Relaxed structures: W3HfS8

Biaxial strain was applied to W3HfS8 in the (0001) plane. Positive strain is tensile. The atoms and the rest of the lattice relaxed, so that the only stress is the imposed one.

W3HfS8 (P-6m2), -1% biaxial strain in the (0001) plane, relaxed in PBE+D3(BJ) (VASP):
{"group": "P-6m2", "cell": {"a": 3.202, "c": 24.253}, "sites": [["Hf", "1a", 0, 0, 0], ["S", "2g", 0, 0, 0.1875], ["S", "2g", 0, 0, 0.3159], ["S", "2h", "1/3", "2/3", 0.0681], ["S", "2h", "1/3", "2/3", 0.4358], ["W", "1b", 0, 0, 0.5], ["W", "2h", "1/3", "2/3", 0.2518]]}

W3HfS8 (P-6m2), -2% biaxial strain in the (0001) plane, relaxed in PBE+D3(BJ) (VASP):
{"group": "P-6m2", "cell": {"a": 3.17, "c": 24.323}, "sites": [["Hf", "1a", 0, 0, 0], ["S", "2g", 0, 0, 0.1872], ["S", "2g", 0, 0, 0.3162], ["S", "2h", "1/3", "2/3", 0.0683], ["S", "2h", "1/3", "2/3", 0.4355], ["W", "1b", 0, 0, 0.5], ["W", "2h", "1/3", "2/3", 0.2517]]}

W3HfS8 (P-6m2), -3% biaxial strain in the (0001) plane, relaxed in PBE+D3(BJ) (VASP):
{"group": "P-6m2", "cell": {"a": 3.137, "c": 24.4}, "sites": [["Hf", "1a", 0, 0, 0], ["S", "2g", 0, 0, 0.1869], ["S", "2g", 0, 0, 0.3164], ["S", "2h", "1/3", "2/3", 0.0686], ["S", "2h", "1/3", "2/3", 0.4353], ["W", "1b", 0, 0, 0.5], ["W", "2h", "1/3", "2/3", 0.2517]]}

W3HfS8 (P-6m2), -3% biaxial strain in the (0001) plane, other dimensions held, relaxed in PBE+D3(BJ) (VASP):
{"group": "P-6m2", "cell": {"a": 3.137, "c": 24.187}, "sites": [["Hf", "1a", 0, 0, 0], ["S", "2g", 0, 0, 0.1865], ["S", "2g", 0, 0, 0.317], ["S", "2h", "1/3", "2/3", 0.0691], ["S", "2h", "1/3", "2/3", 0.4347], ["W", "1b", 0, 0, 0.5], ["W", "2h", "1/3", "2/3", 0.2517]]}
